Relaxed structures: TiSe

In TiSe, every Ti atom was replaced by V or Zr. Each began in the structure of TiSe, and the atoms and the lattice relaxed within its symmetry.

TiSe (Pnma), relaxed in AM05 (VASP):
{"group": "Pnma", "cell": {"a": 6.399, "b": 3.405, "c": 6.177}, "sites": [["Se", "4c", 0.2152, 0.25, 0.5773], ["Ti", "4c", 0.0068, 0.25, 0.1948]]}

TiSe (Pnma), relaxed in r2SCAN+D3(BJ)-ATM+SOC (our DFT code):
{"group": "Pnma", "cell": {"a": 6.435, "b": 3.459, "c": 6.204}, "sites": [["Se", "4c", 0.2159, 0.25, 0.5815], ["Ti", "4c", 0.0057, 0.25, 0.1924]]}

TiSe (Pnma), relaxed in LDA (CP2K):
{"group": "Pnma", "cell": {"a": 6.329, "b": 3.4, "c": 6.129}, "sites": [["Se", "4c", 0.2163, 0.25, 0.5787], ["Ti", "4c", 0.0064, 0.25, 0.1959]]}

VSe (Pnma), relaxed in AM05 (VASP):
{"group": "Pnma", "cell": {"a": 6.176, "b": 3.311, "c": 5.925}, "sites": [["Se", "4c", 0.2036, 0.25, 0.5727], ["V", "4c", 0.0177, 0.25, 0.1753]]}

VSe (Pnma), relaxed in r2SCAN+D3(BJ)-ATM+SOC (our DFT code):
{"group": "Pnma", "cell": {"a": 6.32, "b": 3.347, "c": 5.927}, "sites": [["Se", "4c", 0.2057, 0.25, 0.5727], ["V", "4c", 0.0186, 0.25, 0.1682]]}

VSe (Pnma), relaxed in LDA (CP2K):
{"group": "Pnma", "cell": {"a": 6.103, "b": 3.306, "c": 5.896}, "sites": [["Se", "4c", 0.2042, 0.25, 0.5743], ["V", "4c", 0.0169, 0.25, 0.1774]]}

ZrSe (Cmcm), relaxed in r2SCAN+D3(BJ)-ATM+SOC (our DFT code):
{"group": "Cmcm", "cell": {"a": 3.506, "b": 6.082, "c": 7.408}, "sites": [["Se", "4c", 0, 0.3331, 0.25], ["Zr", "4a", 0, 0, 0]]}

ZrSe (Pnma), held on the lattice of TiSe, relaxed in r2SCAN (our DFT code):
{"group": "Pnma", "cell": {"a": 6.457, "b": 3.48, "c": 6.238}, "sites": [["Se", "4c", 0.2101, 0.25, 0.5764], ["Zr", "4c", 0.009, 0.25, 0.1997]]}

ZrSe (Pnma), held on the lattice of TiSe, relaxed in PBEsol (our DFT code):
{"group": "Pnma", "cell": {"a": 6.397, "b": 3.41, "c": 6.174}, "sites": [["Se", "4c", 0.2104, 0.25, 0.5738], ["Zr", "4c", 0.0094, 0.25, 0.2014]]}

ZrSe (Pnma), held on the lattice of TiSe, relaxed in r2SCAN+D3(BJ)-ATM+SOC (our DFT code):
{"group": "Pnma", "cell": {"a": 6.435, "b": 3.459, "c": 6.204}, "sites": [["Se", "4c", 0.21, 0.25, 0.5761], ["Zr", "4c", 0.0091, 0.25, 0.2]]}
